Crystal record: AcInOSe2 (P4/nmm)

This crystal was derived from AcInOS2 (P4/nmm) by replacing S by Se.

Structure relaxed by HSE06 in our DFT code. Also run on that structure: SCAN+rVV10 (VASP). Relaxed separately: r2SCAN (our DFT code) and the machine-learned potential MACE-MPA-0.

Computing times, on virtual CPUs of a shared AMD EPYC server
Method | k-points | One run
HSE06 (our DFT code) | 6×6×2 | 82 s on 6 CPUs
r2SCAN (our DFT code) | 6×6×2 | 75 s on 1 CPU
SCAN+rVV10 (VASP) | 6×6×2 | not given
MS2 (VASP) | 6×6×2 | not given
RS-DDH (VASP) | 4×4×1 | not given
MACE-MPA-0 | n/a | under 1 s on 1 CPU
One run is the wall time to compute the 10-atom cell from scratch, at fixed geometry with those k-points, plus any analysis of its bands, orbitals and charges, which differs between methods. One run of RS-DDH (VASP) leaves out the run for its permittivity.

A machine-learned potential finds that this structure, once disturbed, distorts and gains at least 12 meV per atom. Spin-orbit coupling is left out of the properties listed below, though the crystal holds Ac. SCAN+rVV10 is the meta-GGA SCAN with nonlocal correlation for dispersion forces. SCAN+rVV10 typically makes a semiconductor's gap 0.8 eV too narrow.

Property | HSE06 | r2SCAN | MACE-MPA-0 | SCAN+rVV10
Band gap (eV) | 1.91 | 1.26 | n/a | 1.33
Formation energy (eV/atom) | −1.927 | −2.038 | −1.849 | n/a
Volume per atom (Å³) | 24.28 | 24.38 | 24.56 | n/a
Harmonic-mean electron mass (m_e) | 0.833 | 1.338 | n/a | n/a
Harmonic-mean hole mass (m_e) | 0.50 | 0.51 | n/a | n/a
Highest TO phonon at Γ (cm⁻¹) | n/a | n/a | 432 | n/a

In HSE06 the gap is nearly direct.

At 0 K, PBEsol in our DFT code finds it unstable, with imaginary vibration at the zone centre (down to 59i cm⁻¹).

The crystal is tetragonal (P4/nmm). Its primitive cell in fractional coordinates:
a, b, c = 4.226, 4.226, 13.599 Å; α, β, γ = 90°, 90°, 90°
O 0 0 0
O 0.5 0.5 0
Se 0.5 0 0.2118
Se 0 0.5 0.7882
Se 0.5 0 0.5857
Se 0 0.5 0.4143
In 0.5 0 0.3953
In 0 0.5 0.6047
Ac 0.5 0 0.9058
Ac 0 0.5 0.0942

Ac has 4 O at 2.47 Å; In has 6 Se at 2.49 to 3.00 Å.